Relaxed structures: Ta2O5

Films of Ta2O5 with (010) faces were cut to different thicknesses. Each has the bulk's composition, and bare surfaces. The in-plane lattice was held at the bulk's, and all atoms relaxed.

The (010) surface of Ta2O5 (Cmmm), 6.5 Å film, relaxed in r2SCAN (VASP):
7
Lattice="3.8646 0 0 0 3.8451 0 0 0 17.8205" pbc="T T F"
O 0 0 6.646
O 1.932 1.923 6.679
Ta 0 1.923 7.029
O 0 1.923 8.91
Ta 0 1.923 10.791
O 1.932 1.923 11.142
O 0 0 11.175

The (010) surface of Ta2O5 (Cmmm), 13.0 Å film, relaxed in r2SCAN (VASP):
14
Lattice="3.8646 0 0 0 3.8451 0 0 0 24.329" pbc="T T F"
O 1.932 1.923 6.649
O 0 0 6.66
Ta 0 1.923 7.018
O 0 1.923 8.9
Ta 0 1.923 10.803
O 1.932 1.923 10.84
O 0 0 11.328
O 0 1.923 13.001
Ta 0 0 13.526
O 1.932 0 13.489
O 0 0 15.429
Ta 0 0 17.311
O 1.932 0 17.68
O 0 1.923 17.669

The (010) surface of Ta2O5 (Cmmm), 19.5 Å film, relaxed in r2SCAN (VASP):
21
Lattice="3.8646 0 0 0 3.8451 0 0 0 30.8375" pbc="T T F"
O 0 0 6.648
O 1.932 1.923 6.635
Ta 0 1.923 7.006
O 0 1.923 8.888
Ta 0 1.923 10.79
O 1.932 1.923 10.83
O 0 0 11.312
O 0 1.923 12.995
Ta 0 0 13.515
O 1.932 0 13.47
O 0 0 15.419
Ta 0 0 17.323
O 1.932 0 17.368
O 0 1.923 17.842
O 0 0 19.525
Ta 0 1.923 20.047
O 1.932 1.923 20.007
O 0 1.923 21.949
Ta 0 1.923 23.831
O 0 0 24.189
O 1.932 1.923 24.202
